Relaxed structures: LiZrCu4

Shear strain was applied to LiZrCu4 between [110] and [001]. The strain is the decrease of the right angle between them, in hundredths of a radian. Only the atoms relaxed in the strained cells.

LiZrCu4 (F-43m), relaxed in optB88-vdW (VASP):
{"group": "F-43m", "cell": {"a": 6.978}, "sites": [["Cu", "16e", 0.1258, 0.1258, 0.3742], ["Li", "4a", 0, 0, 0], ["Zr", "4d", 0.25, 0.25, 0.75]]}

LiZrCu4 (F-43m), +1.5% shear strain between [110] and [001], relaxed in r2SCAN (our DFT code):
{"group": "Cm", "cell": {"a": 8.41, "b": 4.89, "c": 4.89, "beta": 124.69}, "sites": [["Cu", "2a", 0.3739, 0, 0.1223], ["Cu", "2a", 0.3742, 0, 0.6263], ["Cu", "4b", 0.1259, 0.2482, 0.6265], ["Li", "2a", 0.5, 0.5, 0.9984], ["Zr", "2a", 0.25, 0.5, 0.2501]]}

LiZrCu4 (F-43m), +1.5% shear strain between [110] and [001], relaxed in PBEsol (our DFT code):
{"group": "Cm", "cell": {"a": 8.362, "b": 4.862, "c": 4.862, "beta": 124.69}, "sites": [["Cu", "2a", 0.374, 0, 0.1227], ["Cu", "2a", 0.3743, 0, 0.6262], ["Cu", "4b", 0.1258, 0.2484, 0.6263], ["Li", "2a", 0.5, 0.5, 0.9984], ["Zr", "2a", 0.25, 0.5, 0.25]]}

LiZrCu4 (F-43m), +3% shear strain between [110] and [001], relaxed in r2SCAN (our DFT code):
{"group": "Cm", "cell": {"a": 8.35, "b": 4.89, "c": 4.891, "beta": 124.11}, "sites": [["Cu", "2a", 0.3737, 0, 0.1223], ["Cu", "2a", 0.3743, 0, 0.6267], ["Cu", "4b", 0.1259, 0.2482, 0.627], ["Li", "2a", 0.4999, 0.5, 0.9967], ["Zr", "2a", 0.2501, 0.5, 0.2503]]}

LiZrCu4 (F-43m), +3% shear strain between [110] and [001], relaxed in PBEsol (our DFT code):
{"group": "Cm", "cell": {"a": 8.302, "b": 4.862, "c": 4.863, "beta": 124.11}, "sites": [["Cu", "2a", 0.3739, 0, 0.1228], ["Cu", "2a", 0.3744, 0, 0.6266], ["Cu", "4b", 0.1258, 0.2484, 0.6269], ["Li", "2a", 0.4999, 0.5, 0.9968], ["Zr", "2a", 0.2501, 0.5, 0.2501]]}

LiZrCu4 (F-43m), +4.5% shear strain between [110] and [001], relaxed in r2SCAN (our DFT code):
{"group": "Cm", "cell": {"a": 8.29, "b": 4.89, "c": 4.891, "beta": 123.54}, "sites": [["Cu", "2a", 0.3735, 0, 0.1223], ["Cu", "2a", 0.3744, 0, 0.627], ["Cu", "4b", 0.1259, 0.2482, 0.6276], ["Li", "2a", 0.4999, 0.5, 0.995], ["Zr", "2a", 0.2503, 0.5, 0.2505]]}

LiZrCu4 (F-43m), +4.5% shear strain between [110] and [001], relaxed in PBEsol (our DFT code):
{"group": "Cm", "cell": {"a": 8.243, "b": 4.862, "c": 4.863, "beta": 123.54}, "sites": [["Cu", "2a", 0.3737, 0, 0.1229], ["Cu", "2a", 0.3745, 0, 0.6269], ["Cu", "4b", 0.1258, 0.2485, 0.6275], ["Li", "2a", 0.4999, 0.5, 0.9951], ["Zr", "2a", 0.2503, 0.5, 0.2502]]}

LiZrCu4 (F-43m), +4.5% shear strain between [110] and [001], relaxed in optB88-vdW (VASP):
{"group": "Cm", "cell": {"a": 8.365, "b": 4.934, "c": 4.936, "beta": 123.54}, "sites": [["Cu", "2a", 0.1255, 0.5, 0.3732], ["Cu", "2a", 0.1264, 0.5, 0.8774], ["Cu", "4b", 0.3742, 0.2516, 0.3725], ["Li", "2a", 0.0001, 0, 0.0051], ["Zr", "2a", 0.2497, 0, 0.7494]]}

LiZrCu4 (F-43m), +4.5% shear strain between [110] and [001], relaxed in HSE06 (our DFT code):
{"group": "Cm", "cell": {"a": 8.369, "b": 4.937, "c": 4.938, "beta": 123.54}, "sites": [["Cu", "2a", 0.3736, 0, 0.1224], ["Cu", "2a", 0.3745, 0, 0.6267], ["Cu", "4b", 0.1259, 0.2484, 0.6274], ["Li", "2a", 0.4999, 0.5, 0.9953], ["Zr", "2a", 0.2503, 0.5, 0.2508]]}
